Ti4Pd2SiGe3 (Amm2)

This crystal was derived from Ti2PdSi2 (P4/mbm) by replacing 75% of the Si by Ge in an ordered pattern.

The geometry is from r2SCAN (our DFT code, 500 eV cutoff) under symmetry constraints. Values from the machine-learned potential PET-OMAD-S and LDA (VASP) follow a separate relaxation.

Computing times, on virtual CPUs of a shared AMD EPYC server
Method | k-points | One run
r2SCAN (our DFT code) | 5×5×8 | 1.7 min on 1 CPU
LDA (VASP) | 5×5×8 | not given
r2SCAN+SOC (our DFT code) | 5×5×8 | 2.5 min on 2 CPUs
PET-OMAD-S | n/a | under 1 s on 1 CPU
One run is the wall time to compute the 10-atom cell from scratch, at fixed geometry with those k-points, plus any analysis of its bands, orbitals and charges, which differs between methods.

The density of states is a broadened average over interpolated bands, and can be 20% or more from the value at the Fermi level itself.

Property | Method and value
Formation energy (eV/atom) | r2SCAN gives −0.680, PET-OMAD-S gives −0.740, LDA gives −0.729
Volume per atom (Å³) | r2SCAN gives 15.46, PET-OMAD-S gives 15.17, LDA gives 14.90
Bulk modulus (GPa) | r2SCAN gives 154, PET-OMAD-S gives 142
Density of states within 0.4 eV of E_F (states/eV per atom) | r2SCAN gives 0.61, LDA gives 0.66
Shear modulus (GPa) | r2SCAN gives 85, PET-OMAD-S gives 71
Debye temperature from elasticity (K) | r2SCAN gives 464, PET-OMAD-S gives 424

It has no band gap in r2SCAN, and the states at the Fermi level are mainly Ti d.

At 0 K, PBEsol in our DFT code finds no imaginary vibration at the zone centre.

data_Ti4Pd2SiGe3
_symmetry_space_group_name_H-M 'Amm2'
_symmetry_Int_Tables_number 38
_cell_length_a 3.78
_cell_length_b 9.03
_cell_length_c 9.06
_cell_angle_alpha 90
_cell_angle_beta 90
_cell_angle_gamma 90
loop_
_atom_site_label
_atom_site_fract_x
_atom_site_fract_y
_atom_site_fract_z
Ge1 0.5 0.3653 0.4996
Ge2 0.5 0 0.6319
Si1 0.5 0 0.3676
Ti1 0 0.1676 0.497
Ti2 0 0 0.8293
Ti3 0 0 0.1743
Pd1 0.5 0.2436 0.2518